Computed properties of Sc3Ru2 (P63/m)

This crystal was built from Lu3Ru2 (P63/m) by replacing Lu by Sc.

How was it computed?
Structure relaxed by r2SCAN in our DFT code. Relaxed separately: PBE (our DFT code) and the machine-learned potential PET-MAD-S 1.6.

Computing times, on virtual CPUs of a shared Intel Xeon (Granite Rapids) server
Method | k-points | One run
r2SCAN (our DFT code) | 5×5×7 | 73 s on 1 CPU
r2SCAN (VASP) | 5×5×7 | not given
PBE (our DFT code) | 5×5×7 | 44 s on 1 CPU
PET-MAD-S 1.6 | n/a | under 1 s on 1 CPU
One run is the wall time to compute the 10-atom cell from scratch, at fixed geometry with those k-points, plus any analysis of its bands, orbitals and charges, which differs between methods.

The density of states is a broadened average over interpolated bands, and can be 20% or more from the value at the Fermi level itself. The orbitals' densities at the program's own Fermi level add up to more than the r2SCAN density of states. Two such values in three are over 10% too low, and some by half.

Where are the atoms?
The crystal is hexagonal, P63/m (No. 176), with a = 7.028 Å, c = 4.605 Å. Its sites are Ru 2c (1/3, 2/3, 1/4), 2b (0, 0, 0); Sc 6h (0.3877, 0.3108, 1/4).

What does the calculation predict?
Property | r2SCAN | PBE | PET-MAD-S 1.6
Formation energy (eV/atom) | −0.316 | −0.278 | −0.298
Volume per atom (Å³) | 19.70 | 19.94 | 19.81
Bulk modulus (GPa) | n/a | 103 | 103
Density of states at E_F (states/eV per atom) | 0.45 | 0.50 | n/a
Shear modulus (GPa) | n/a | 31 | 29
Debye temperature from elasticity (K) | n/a | 290 | 282
Highest phonon at Γ (cm⁻¹) | n/a | 378 | 370

It has no band gap in r2SCAN, and the states at the Fermi level are mainly Sc d and Ru d. With 7×7×10 k-points in place of 5×5×7, r2SCAN gives a density of states at E_F of 0.52 states/eV per atom. RPBE in the program GPAW has no result, as it didn't converge within the allowed steps. SCAN in the program VASP has no result, as its relaxation didn't settle in 14 steps.

What is known of its stability?
At 0 K, PBE finds no imaginary vibration at the zone centre.